Relaxed structures: TiTa4VC4

The amount of Mo in TiTa4VC4 was varied, by putting it in place of one Ta atom (site 1 of 2) in cells of 20 and 10 atoms. In each cell the atoms and the lattice relaxed.

Mo substituting for Ta (site 1 of 2) in TiTa4VC4 (C2/m), 12.5% Mo, relaxed in PBEsol (GPAW):
20
Lattice="-0.6573 -3.0755 5.2875 0.6566 -3.0764 -5.2881 7.279 1.5387 0.0042" pbc="T T T"
C 6.493 -1.544 -3.688
Ta 2.826 -3.078 -3.236
Ti 7.601 -3.072 -2.646
Ti 7.601 -0.003 -2.641
Ta 5.117 -1.536 -2.05
C 1.436 -3.076 -1.6
C 6.185 -3.074 -1.013
C 6.176 0 -1.005
Ta 2.509 -4.617 -0.578
Ta 2.509 -1.536 -0.577
V 7.271 -1.529 0.004
V 7.274 1.53 0.01
Ta 4.776 -3.074 0.586
Mo 4.822 0.002 0.585
C 1.092 -4.617 1.014
C 1.091 -1.535 1.015
C 5.836 -1.53 1.599
Ta 2.145 -3.076 2.05
Ta 4.463 -1.537 3.238
C 0.777 -3.076 3.691

Mo substituting for Ta (site 1 of 2) in TiTa4VC4 (C2/m), 25% Mo, relaxed in PBEsol (GPAW):
10
Lattice="0 3.0661 0 -0.6592 0 5.2712 7.2548 -1.5331 -0.0021" pbc="T T T"
V 7.237 1.533 0
Mo 4.801 0 0.584
C 1.087 1.533 1.009
C 5.8 1.533 1.581
Ta 2.156 0 2.04
Ti 6.917 0 2.632
Ta 4.434 1.533 3.22
C 0.774 0 3.679
C 5.496 0 4.263
Ta 1.86 1.533 4.7
